Relaxed structures: C20H24N4O10

Hydrostatic pressure was applied to C20H24N4O10. The atoms and the lattice relaxed at each pressure.

C20H24N4O10 (P-1), relaxed in rVV10 (VASP) (doubtful: two programs disagree under rVV10):
{"group": "P-1", "cell": {"a": 7.888, "b": 12.357, "c": 12.55, "alpha": 62.53, "beta": 73.66, "gamma": 83.64}, "sites": [["C", "2i", 0.012, 0.5639, 0.2137], ["C", "2i", 0.0146, 0.0623, 0.7156], ["C", "2i", 0.0945, 0.6149, 0.3529], ["C", "2i", 0.0959, 0.1156, 0.8539], ["C", "2i", 0.1319, 0.9608, 0.3256], ["C", "2i", 0.1336, 0.4571, 0.8294], ["C", "2i", 0.1942, 0.558, 0.1584], ["C", "2i", 0.1967, 0.0567, 0.6606], ["C", "2i", 0.2499, 0.5258, 0.0525], ["C", "2i", 0.2551, 0.0218, 0.5565], ["C", "2i", 0.2709, 0.6091, 0.2952], ["C", "2i", 0.2725, 0.1105, 0.7959], ["C", "2i", 0.3574, 0.3271, 0.4408], ["C", "2i", 0.3589, 0.8267, 0.9401], ["C", "2i", 0.3852, 0.1677, 0.0424], ["C", "2i", 0.3888, 0.668, 0.5428], ["C", "2i", 0.4349, 0.3569, 0.5192], ["C", "2i", 0.4356, 0.8562, 0.0201], ["C", "2i", 0.4622, 0.1948, 0.12], ["C", "2i", 0.464, 0.6964, 0.6212], ["H", "2i", 0.0017, 0.2502, 0.2723], ["H", "2i", 0.0478, 0.6372, 0.4305], ["H", "2i", 0.0491, 0.1386, 0.9311], ["H", "2i", 0.0897, 0.2243, 0.1117], ["H", "2i", 0.1085, 0.7183, 0.5972], ["H", "2i", 0.1109, 0.27, 0.3683], ["H", "2i", 0.1143, 0.9016, 0.4254], ["H", "2i", 0.1166, 0.7652, 0.8516], ["H", "2i", 0.1204, 0.3908, 0.9272], ["H", "2i", 0.1245, 0.5482, 0.8256], ["H", "2i", 0.1296, 0.0554, 0.3117], ["H", "2i", 0.164, 0.9025, 0.1478], ["H", "2i", 0.1654, 0.0551, 0.4958], ["H", "2i", 0.1671, 0.4017, 0.6487], ["H", "2i", 0.1712, 0.5735, 0.9852], ["H", "2i", 0.2312, 0.4273, 0.0867], ["H", "2i", 0.2592, 0.9217, 0.5949], ["H", "2i", 0.2614, 0.9443, 0.2748], ["H", "2i", 0.2638, 0.4478, 0.7739], ["H", "2i", 0.3757, 0.6265, 0.3268], ["H", "2i", 0.3768, 0.1293, 0.8269], ["H", "2i", 0.3885, 0.0585, 0.5016], ["H", "2i", 0.3897, 0.5499, 0.006], ["H", "2i", 0.484, 0.246, 0.2452], ["N", "2i", 0.027, 0.9086, 0.189], ["N", "2i", 0.0293, 0.408, 0.6903], ["N", "2i", 0.3201, 0.5808, 0.1991], ["N", "2i", 0.3221, 0.0813, 0.7005], ["O", "2i", 0.0018, 0.2388, 0.3619], ["O", "2i", 0.0078, 0.7377, 0.8448], ["O", "2i", 0.2009, 0.3211, 0.4366], ["O", "2i", 0.2044, 0.8208, 0.9337], ["O", "2i", 0.2311, 0.1676, 0.0315], ["O", "2i", 0.2334, 0.6689, 0.5309], ["O", "2i", 0.3737, 0.885, 0.107], ["O", "2i", 0.3739, 0.3862, 0.6065], ["O", "2i", 0.3882, 0.2286, 0.2068], ["O", "2i", 0.3957, 0.731, 0.7052]]}

C20H24N4O10 (P-1), at 1.5 GPa, relaxed in HSE06+D3 (VASP):
{"group": "P-1", "cell": {"a": 7.763, "b": 12.147, "c": 12.373, "alpha": 62.42, "beta": 73.08, "gamma": 83.49}, "sites": [["C", "2i", 0.0173, 0.5635, 0.2117], ["C", "2i", 0.0192, 0.0621, 0.7127], ["C", "2i", 0.1034, 0.6136, 0.3503], ["C", "2i", 0.1059, 0.1142, 0.85], ["C", "2i", 0.1306, 0.9581, 0.3282], ["C", "2i", 0.1313, 0.4552, 0.831], ["C", "2i", 0.2008, 0.5559, 0.1549], ["C", "2i", 0.2023, 0.054, 0.656], ["C", "2i", 0.2553, 0.5237, 0.0478], ["C", "2i", 0.2573, 0.0195, 0.5506], ["C", "2i", 0.281, 0.6065, 0.2911], ["C", "2i", 0.2834, 0.1073, 0.7902], ["C", "2i", 0.3539, 0.3267, 0.4404], ["C", "2i", 0.3541, 0.8265, 0.9407], ["C", "2i", 0.3887, 0.1666, 0.0428], ["C", "2i", 0.3909, 0.6672, 0.5433], ["C", "2i", 0.4297, 0.3568, 0.5195], ["C", "2i", 0.4298, 0.8567, 0.0208], ["C", "2i", 0.4647, 0.1934, 0.1213], ["C", "2i", 0.4649, 0.6944, 0.6233], ["H", "2i", 0.0023, 0.251, 0.2671], ["H", "2i", 0.0585, 0.6367, 0.4284], ["H", "2i", 0.0615, 0.1379, 0.9277], ["H", "2i", 0.0945, 0.223, 0.1103], ["H", "2i", 0.1072, 0.7185, 0.6], ["H", "2i", 0.1096, 0.8991, 0.4293], ["H", "2i", 0.1101, 0.2702, 0.3665], ["H", "2i", 0.1117, 0.3922, 0.9313], ["H", "2i", 0.113, 0.7643, 0.8536], ["H", "2i", 0.1312, 0.5495, 0.8203], ["H", "2i", 0.1344, 0.054, 0.3119], ["H", "2i", 0.1582, 0.9017, 0.1493], ["H", "2i", 0.1593, 0.0474, 0.4961], ["H", "2i", 0.1619, 0.4011, 0.6495], ["H", "2i", 0.1638, 0.5617, 0.9881], ["H", "2i", 0.2544, 0.423, 0.0838], ["H", "2i", 0.2598, 0.9371, 0.2783], ["H", "2i", 0.2615, 0.4381, 0.7787], ["H", "2i", 0.2708, 0.9189, 0.5891], ["H", "2i", 0.387, 0.0627, 0.4879], ["H", "2i", 0.3879, 0.6238, 0.3217], ["H", "2i", 0.3904, 0.1257, 0.8199], ["H", "2i", 0.3906, 0.5595, 0.991], ["H", "2i", 0.4867, 0.2467, 0.2453], ["N", "2i", 0.0197, 0.9086, 0.1918], ["N", "2i", 0.0223, 0.4082, 0.6921], ["N", "2i", 0.3283, 0.5775, 0.1949], ["N", "2i", 0.3301, 0.0771, 0.6949], ["O", "2i", 0.0016, 0.2407, 0.3579], ["O", "2i", 0.0038, 0.7386, 0.8457], ["O", "2i", 0.1975, 0.3188, 0.4367], ["O", "2i", 0.1994, 0.8187, 0.9355], ["O", "2i", 0.2346, 0.1667, 0.0317], ["O", "2i", 0.236, 0.6688, 0.531], ["O", "2i", 0.3659, 0.3855, 0.6074], ["O", "2i", 0.3659, 0.8852, 0.1081], ["O", "2i", 0.3901, 0.2262, 0.2091], ["O", "2i", 0.3947, 0.7274, 0.7089]]}
